Relaxed structures: Pt4GeSi

Hydrostatic pressure was applied to Pt4GeSi. The atoms and the lattice relaxed at each pressure.

Pt4GeSi (C2/m), at 1.5 GPa, relaxed in PBEsol:
{"group": "C2/m", "cell": {"a": 7.248, "b": 3.922, "c": 7.27, "beta": 113.92}, "sites": [["Ge", "2a", 0, 0, 0], ["Pt", "4i", 0.1249, 0, 0.382], ["Pt", "4i", 0.1254, 0.5, 0.866], ["Si", "2d", 0, 0.5, 0.5]]}

Pt4GeSi (C2/m), at 3 GPa, relaxed in PBEsol:
{"group": "C2/m", "cell": {"a": 7.226, "b": 3.916, "c": 7.249, "beta": 113.82}, "sites": [["Ge", "2a", 0, 0, 0], ["Pt", "4i", 0.125, 0, 0.3819], ["Pt", "4i", 0.1253, 0.5, 0.8661], ["Si", "2d", 0, 0.5, 0.5]]}

Pt4GeSi (C2/m), at 6 GPa, relaxed in PBEsol:
{"group": "C2/m", "cell": {"a": 7.187, "b": 3.904, "c": 7.208, "beta": 113.64}, "sites": [["Ge", "2a", 0, 0, 0], ["Pt", "4i", 0.1251, 0, 0.3817], ["Pt", "4i", 0.1252, 0.5, 0.8663], ["Si", "2d", 0, 0.5, 0.5]]}
